Relaxed structures: Ti2TaNbCo4Al4

In Ti2TaNbCo4Al4, every Ta atom was replaced by Mo or W. Each began in the structure of Ti2TaNbCo4Al4, and the atoms and the lattice relaxed within its symmetry.

Ti2TaNbCo4Al4 (Cm), relaxed in vdW-DF2 (VASP):
{"group": "Cm", "cell": {"a": 6.024, "b": 8.629, "c": 6.97, "beta": 102.46}, "sites": [["Al", "4b", 0.3489, 0.25, 0.3953], ["Al", "4b", 0.4976, 0.249, 0.991], ["Co", "2a", 0.2395, 0, 0.9638], ["Co", "2a", 0.2421, 0.5, 0.9634], ["Co", "4b", 0.1713, 0.2497, 0.6851], ["Nb", "2a", 0.0746, 0.5, 0.2982], ["Ta", "2a", 0.0732, 0, 0.292], ["Ti", "2a", 0.417, 0, 0.67], ["Ti", "2a", 0.418, 0.5, 0.6697]]}

Ti2NbMoCo4Al4 (Cm), relaxed in PBEsol (VASP):
{"group": "Cm", "cell": {"a": 5.814, "b": 8.45, "c": 6.671, "beta": 102.6}, "sites": [["Al", "4b", 0.0014, 0.2458, 0.0064], ["Al", "4b", 0.1544, 0.2502, 0.6166], ["Co", "2a", 0.2568, 0, 0.0304], ["Co", "2a", 0.2583, 0.5, 0.0322], ["Co", "4b", 0.3293, 0.2486, 0.3175], ["Mo", "2a", 0.4224, 0.5, 0.6886], ["Nb", "2a", 0.4272, 0, 0.7076], ["Ti", "2a", 0.0824, 0.5, 0.3285], ["Ti", "2a", 0.0827, 0, 0.3317]]}

Ti2NbMoCo4Al4 (Cm), relaxed in vdW-DF2 (VASP):
{"group": "Cm", "cell": {"a": 5.993, "b": 8.628, "c": 6.866, "beta": 102.61}, "sites": [["Al", "4b", 0.3458, 0.2498, 0.3843], ["Al", "4b", 0.4985, 0.2544, 0.993], ["Co", "2a", 0.2412, 0, 0.9673], ["Co", "2a", 0.2437, 0.5, 0.9695], ["Co", "4b", 0.1705, 0.2519, 0.6819], ["Mo", "2a", 0.078, 0, 0.3132], ["Nb", "2a", 0.0727, 0.5, 0.2921], ["Ti", "2a", 0.4172, 0.5, 0.6678], ["Ti", "2a", 0.4177, 0, 0.6716]]}

Ti2NbWCo4Al4 (Cm), relaxed in PBEsol (VASP):
{"group": "Cm", "cell": {"a": 5.799, "b": 8.47, "c": 6.682, "beta": 102.54}, "sites": [["Al", "4b", 0.0014, 0.2469, 0.0063], ["Al", "4b", 0.1539, 0.2501, 0.6152], ["Co", "2a", 0.2553, 0, 0.0309], ["Co", "2a", 0.26, 0.5, 0.032], ["Co", "4b", 0.3291, 0.2493, 0.3166], ["Nb", "2a", 0.4267, 0, 0.7057], ["Ti", "2a", 0.0827, 0, 0.3325], ["Ti", "2a", 0.083, 0.5, 0.3295], ["W", "2a", 0.4233, 0.5, 0.6934]]}

Ti2NbWCo4Al4 (Cm), relaxed in vdW-DF2 (VASP):
{"group": "Cm", "cell": {"a": 5.972, "b": 8.648, "c": 6.879, "beta": 102.54}, "sites": [["Al", "4b", 0.3463, 0.2499, 0.3858], ["Al", "4b", 0.4984, 0.2534, 0.9931], ["Co", "2a", 0.2397, 0, 0.9676], ["Co", "2a", 0.245, 0.5, 0.9692], ["Co", "4b", 0.1707, 0.2513, 0.6828], ["Nb", "2a", 0.0732, 0.5, 0.2942], ["Ti", "2a", 0.4169, 0, 0.6703], ["Ti", "2a", 0.4173, 0.5, 0.6669], ["W", "2a", 0.0771, 0, 0.3082]]}
